Relaxed structures: WSeTe

Sheets with different numbers of (0001) layers were taken from layered WSeTe, stacked as in the bulk. Indices refer to the conventional cell of the ordered crystal (P-3m1). Each sheet stands free in vacuum, and its atoms and in-plane lattice relaxed.

A sheet of WSeTe (P-3m1), 2 layers, relaxed in r2SCAN+D3(BJ) (VASP):
6
Lattice="3.4172 0 0 -1.7086 2.9594 0 0 0 23.1666" pbc="T T F"
Te 0 1.973 6.52
W 1.709 0.986 8.377
Se 0 1.973 9.989
Se 1.709 0.986 13.177
W 0 1.973 14.79
Te 1.709 0.986 16.647

A sheet of WSeTe (P-3m1), 4 layers, relaxed in r2SCAN+D3(BJ) (VASP):
12
Lattice="3.4159 0 0 -1.708 2.9583 0 0 0 36.7874" pbc="T T F"
Te 0 1.972 6.512
W 1.708 0.986 8.369
Se 0 1.972 9.982
Se 1.708 0.986 13.163
W 0 1.972 14.775
Te 1.708 0.986 16.632
Te 0 1.972 20.155
W 1.708 0.986 22.013
Se 0 1.972 23.625
Se 1.708 0.986 26.805
W 0 1.972 28.418
Te 1.708 0.986 30.275
